Relaxed structures: RuAl2

In RuAl2, one Ru atom in 8 was replaced by Cu, Mo or In. All runs used one cell of 24 atoms, in which the atoms and the lattice relaxed.

Cu substituting for Ru in RuAl2 (Fddd), 1 in 8, relaxed in r2SCAN:
{"group": "I222", "cell": {"a": 7.993, "b": 8.82, "c": 9.412}, "sites": [["Al", "4e", 0.1706, 0.5, 0.5], ["Al", "4f", 0.1705, 0.5, 0], ["Al", "8k", 0.0758, 0.2503, 0.6259], ["Al", "8k", 0.0814, 0.2504, 0.1242], ["Al", "8k", 0.1713, 0.0025, 0.2477], ["Cu", "2c", 0, 0, 0.5], ["Ru", "2a", 0, 0, 0], ["Ru", "4j", 0, 0.5, 0.249], ["Ru", "8k", 0.2477, 0.2475, 0.8748]]}

Cu substituting for Ru in RuAl2 (Fddd), 1 in 8, relaxed in PBEsol:
{"group": "I222", "cell": {"a": 7.992, "b": 8.807, "c": 9.4}, "sites": [["Al", "4e", 0.1706, 0.5, 0.5], ["Al", "4f", 0.1705, 0.5, 0], ["Al", "8k", 0.0759, 0.2502, 0.6258], ["Al", "8k", 0.0812, 0.2504, 0.1242], ["Al", "8k", 0.1715, 0.0024, 0.2476], ["Cu", "2c", 0, 0, 0.5], ["Ru", "2a", 0, 0, 0], ["Ru", "4j", 0, 0.5, 0.2491], ["Ru", "8k", 0.2477, 0.2476, 0.8747]]}

Cu substituting for Ru in RuAl2 (Fddd), 1 in 8, relaxed in r2SCAN+rVV10:
{"group": "I222", "cell": {"a": 7.976, "b": 8.806, "c": 9.396}, "sites": [["Al", "4e", 0.1705, 0.5, 0.5], ["Al", "4f", 0.1706, 0.5, 0], ["Al", "8k", 0.0758, 0.2502, 0.6258], ["Al", "8k", 0.0815, 0.2505, 0.1242], ["Al", "8k", 0.1712, 0.0026, 0.2478], ["Cu", "2c", 0, 0, 0.5], ["Ru", "2a", 0, 0, 0], ["Ru", "4j", 0, 0.5, 0.2491], ["Ru", "8k", 0.2476, 0.2474, 0.8747]]}

Mo substituting for Ru in RuAl2 (Fddd), 1 in 8, spin-polarized, relaxed in r2SCAN:
{"group": "I222", "cell": {"a": 8.024, "b": 8.846, "c": 9.433}, "sites": [["Al", "4e", 0.173, 0.5, 0.5], ["Al", "4f", 0.1667, 0.5, 0], ["Al", "8k", 0.0788, 0.2491, 0.1258], ["Al", "8k", 0.0795, 0.2535, 0.627], ["Al", "8k", 0.1713, 0.0025, 0.7494], ["Mo", "2c", 0, 0, 0.5], ["Ru", "2a", 0, 0, 0], ["Ru", "4j", 0, 0.5, 0.2502], ["Ru", "8k", 0.2496, 0.2493, 0.3786]]}

Mo substituting for Ru in RuAl2 (Fddd), 1 in 8, spin-polarized, relaxed in PBEsol (doubtful):
{"group": "I222", "cell": {"a": 8.013, "b": 8.838, "c": 9.413}, "sites": [["Al", "4e", 0.1729, 0.5, 0.5], ["Al", "4f", 0.1683, 0.5, 0], ["Al", "8k", 0.0785, 0.2531, 0.6269], ["Al", "8k", 0.0789, 0.2494, 0.1256], ["Al", "8k", 0.1716, 0.0021, 0.7493], ["Mo", "2c", 0, 0, 0.5], ["Ru", "2a", 0, 0, 0], ["Ru", "4j", 0, 0.5, 0.2501], ["Ru", "8k", 0.2495, 0.2501, 0.8784]]}

Mo substituting for Ru in RuAl2 (Fddd), 1 in 8, spin-polarized, relaxed in r2SCAN+rVV10:
{"group": "I222", "cell": {"a": 8.007, "b": 8.832, "c": 9.417}, "sites": [["Al", "4e", 0.1728, 0.5, 0.5], ["Al", "4f", 0.1668, 0.5, 0], ["Al", "8k", 0.0789, 0.2491, 0.1258], ["Al", "8k", 0.0796, 0.2534, 0.627], ["Al", "8k", 0.1712, 0.0025, 0.7494], ["Mo", "2c", 0, 0, 0.5], ["Ru", "2a", 0, 0, 0], ["Ru", "4j", 0, 0.5, 0.2502], ["Ru", "8k", 0.2496, 0.2493, 0.3786]]}

In substituting for Ru in RuAl2 (Fddd), 1 in 8, relaxed in r2SCAN:
{"group": "I222", "cell": {"a": 8.083, "b": 8.994, "c": 9.452}, "sites": [["Al", "4e", 0.1711, 0.5, 0.5], ["Al", "4f", 0.1609, 0.5, 0], ["Al", "8k", 0.0798, 0.2612, 0.6309], ["Al", "8k", 0.082, 0.2481, 0.1246], ["Al", "8k", 0.1744, 0.0005, 0.7562], ["In", "2c", 0, 0, 0.5], ["Ru", "2a", 0, 0, 0], ["Ru", "4j", 0, 0.5, 0.2458], ["Ru", "8k", 0.2478, 0.2447, 0.8757]]}

In substituting for Ru in RuAl2 (Fddd), 1 in 8, relaxed in PBEsol:
{"group": "I222", "cell": {"a": 8.084, "b": 8.984, "c": 9.436}, "sites": [["Al", "4e", 0.171, 0.5, 0.5], ["Al", "4f", 0.1608, 0.5, 0], ["Al", "8k", 0.0798, 0.2611, 0.6308], ["Al", "8k", 0.0819, 0.2481, 0.1246], ["Al", "8k", 0.1747, 0.0005, 0.7562], ["In", "2c", 0, 0, 0.5], ["Ru", "2a", 0, 0, 0], ["Ru", "4j", 0, 0.5, 0.2458], ["Ru", "8k", 0.2475, 0.2449, 0.8758]]}

In substituting for Ru in RuAl2 (Fddd), 1 in 8, relaxed in r2SCAN+rVV10:
{"group": "I222", "cell": {"a": 8.066, "b": 8.979, "c": 9.436}, "sites": [["Al", "4e", 0.1709, 0.5, 0.5], ["Al", "4f", 0.161, 0.5, 0], ["Al", "8k", 0.0798, 0.261, 0.6308], ["Al", "8k", 0.082, 0.2481, 0.1247], ["Al", "8k", 0.1743, 0.0004, 0.7561], ["In", "2c", 0, 0, 0.5], ["Ru", "2a", 0, 0, 0], ["Ru", "4j", 0, 0.5, 0.2459], ["Ru", "8k", 0.2477, 0.2447, 0.8757]]}
